Relaxed structures: Mn2SiGe

Shear strain was applied to Mn2SiGe between [100] and [010]. The strain is the decrease of the right angle between them, in hundredths of a radian. Only the atoms relaxed in the strained cells.

Mn2SiGe (P21), +1.12% shear strain between [100] and [010], spin-polarized, relaxed in PBE:
8
Lattice="-0.0617 -0.0003 4.6133 0.0258 4.6079 0 -4.6097 -0.0258 0.0001" pbc="T T T"
Ge -3.878 1.569 0.441
Mn -2.892 3.963 0.56
Mn -0.654 2.917 1.806
Si -1.616 0.715 1.888
Si -3.038 3.008 2.724
Mn -4.002 0.596 2.809
Mn -1.743 1.67 4.057
Ge -0.76 3.89 4.169

Mn2SiGe (P21), +2.25% shear strain between [100] and [010], spin-polarized, relaxed in PBE:
8
Lattice="-0.0617 -0.0007 4.6133 0.0518 4.6079 0 -4.6097 -0.0519 0.0001" pbc="T T T"
Ge -3.867 1.547 0.439
Mn -2.867 3.944 0.562
Mn -0.64 2.912 1.807
Si -1.613 0.707 1.887
Si -3.023 2.989 2.723
Mn -4 0.575 2.81
Mn -1.731 1.662 4.06
Ge -0.736 3.886 4.167

Mn2SiGe (P21), +3.38% shear strain between [100] and [010], spin-polarized, relaxed in PBE:
8
Lattice="-0.0617 -0.001 4.6133 0.0779 4.6079 0 -4.6097 -0.0779 0.0001" pbc="T T T"
Ge -3.856 1.525 0.437
Mn -2.842 3.925 0.564
Mn -0.627 2.907 1.808
Si -1.61 0.699 1.886
Si -3.009 2.97 2.722
Mn -3.999 0.554 2.811
Mn -1.719 1.654 4.062
Ge -0.713 3.882 4.164
